Co3InSn2 (P4mm)

This crystal was built from Cu3InSn2 (Cmm2; itself made from Cu by substitution) by replacing Cu by Co.

VASP relaxed the cell in r2SCAN+rVV10, with PBE PAW potentials (Co, In_d, Sn_d), a 500 eV cutoff, Gaussian smearing of 0.1 eV. That geometry also served for PBEsol+SOC (VASP). A copy was also relaxed with rev-vdW-DF2 (VASP).

Computing times, on virtual CPUs of a shared Intel Xeon server
Method | k-points | One run
r2SCAN+rVV10 (VASP) | 11×11×3 | not given
rev-vdW-DF2 (VASP) | 11×11×3 | not given
PBEsol+SOC (VASP) | 11×11×3 | not given
r2SCAN (VASP) | 11×11×3 | not given
PBEsol+DMFT (w2dynamics) | 16×16×4 | 19 min on 8 CPUs
One run is the wall time to compute the 6-atom cell from scratch, at fixed geometry with those k-points, plus any analysis of its bands, orbitals and charges, which differs between methods. DMFT's k-points and times are for primitive cells, which can have fewer atoms, and one run covers its bands and all the iterations of its loop.

A machine-learned potential finds that this structure, once disturbed, distorts and gains at least 52 meV per atom. In a related crystal, the density of states at E_F still moved on a denser k-mesh. r2SCAN+rVV10 tends to overstate a metal's moments. The density of states is a broadened average over interpolated bands, and can be 20% or more from the value at the Fermi level itself. Bulk Co3InSn2 was computed with parallel spins. At its relaxed geometry under rev-vdW-DF2, the lower of two antiparallel starts ends within 15 meV per magnetic atom, so the true order is left open. That test may not hold for r2SCAN+rVV10, which finds much larger moments.

The crystal is tetragonal (P4mm). Its primitive cell in fractional coordinates:
a, b, c = 3.065, 3.065, 10.802 Å; α, β, γ = 90°, 90°, 90°
Co 0.5 0.5 0.2027
Co 0.5 0.5 0.5082
Co 0 0 0.6084
In 0 0 0.3501
Sn 0 0 0.055
Sn 0.5 0.5 0.7756

In r2SCAN+rVV10 it is unstable against its elements.

Method | Formation energy (eV/atom) | Spin moment per atom (μB) | Volume per atom (Å³) | Density of states at E_F (states/eV per atom)
r2SCAN+rVV10 | 0.178 | 0.71 | 16.91 | 0.73
rev-vdW-DF2 | 0.151 | 0.59 | 16.86 | 0.92
PBEsol+SOC | n/a | 0.61 | n/a | 0.91

It has no band gap in r2SCAN+rVV10, and the states at the Fermi level are mainly Co d. OFR2 in the program VASP has no result, as it failed a test of convergence. Dynamical mean-field theory (PBEsol+DMFT in w2dynamics; U = 7.3 eV and J = 0.88 eV on Co d) describes the paramagnet at 600 K. Such results depend on U and J. The paramagnet is a metal whose quasiparticles are damped, so its mass enhancement is rough. It has a mass enhancement of 3.4 and unscreened d moments of up to 1.1 μB.